Computed properties of Ti6InSn (Pm-3)

Ti6InSn was modelled from Nb3Sn (Pm-3n) by making a 1 + 1 superlattice of Sn and In (001) planes, then replacing Nb by Ti.

How was it computed?
VASP relaxed the cell in r2SCAN, with PBE PAW potentials (Ti_sv, In_d, Sn_d), a 500 eV cutoff, Gaussian smearing of 0.1 eV. A copy was also relaxed with PBEsol (VASP) and the machine-learned potential SevenNet-l3i5.

Computing times, on virtual CPUs of a shared Intel Xeon server
Method | k-points | One run
r2SCAN (VASP) | 8×8×8 | not given
r2SCAN (GPAW) | 8×8×8 | 4 min on 8 CPUs
PBEsol (VASP) | 8×8×8 | not given
v2-sregTM (VASP) | 8×8×8 | not given
SevenNet-l3i5 | n/a | under 1 s on 1 CPU
PBEsol+DMFT (w2dynamics) | 8×8×8 | not given
One run is the wall time to compute the 8-atom cell from scratch, at fixed geometry with those k-points, plus any analysis of its bands, orbitals and charges, which differs between methods. DMFT's k-points and times are for primitive cells, which can have fewer atoms, and one run covers its bands and all the iterations of its loop.

The density of states is a broadened average over interpolated bands, and can be 20% or more from the value at the Fermi level itself.

What does the calculation predict?
Property | Method and value
Formation energy (eV/atom) | r2SCAN gives −0.247, PBEsol gives −0.260, SevenNet-l3i5 gives −0.270
Volume per atom (Å³) | r2SCAN gives 17.96, PBEsol gives 17.36, SevenNet-l3i5 gives 18.02
Bulk modulus (GPa) | SevenNet-l3i5 gives 118
Density of states at E_F (states/eV per atom) | r2SCAN gives 1.46, PBEsol gives 1.51

It has no band gap in r2SCAN, and the states at the Fermi level are mainly Ti d. The hybrid HSE06 in the program VASP has no result, as it failed a test of convergence. Dynamical mean-field theory (PBEsol+DMFT in w2dynamics; U = 3.7 eV and J = 0.57 eV on Ti d) describes the paramagnet at 600 K. Such results depend on U and J. The paramagnet is a Fermi liquid. It has a mass enhancement of 1.3 and no large unscreened d moment.

What is known of its stability?
At 0 K, SevenNet-l3i5 finds no imaginary vibration in a supercell of 64 atoms.

Where are the atoms?
data_Ti6InSn
_symmetry_space_group_name_H-M 'Pm-3'
_symmetry_Int_Tables_number 200
_cell_length_a 5.238
_cell_length_b 5.238
_cell_length_c 5.238
_cell_angle_alpha 90
_cell_angle_beta 90
_cell_angle_gamma 90
loop_
_atom_site_label
_atom_site_fract_x
_atom_site_fract_y
_atom_site_fract_z
Ti1 0 0.5 0.2494
In1 0 0 0
Sn1 0.5 0.5 0.5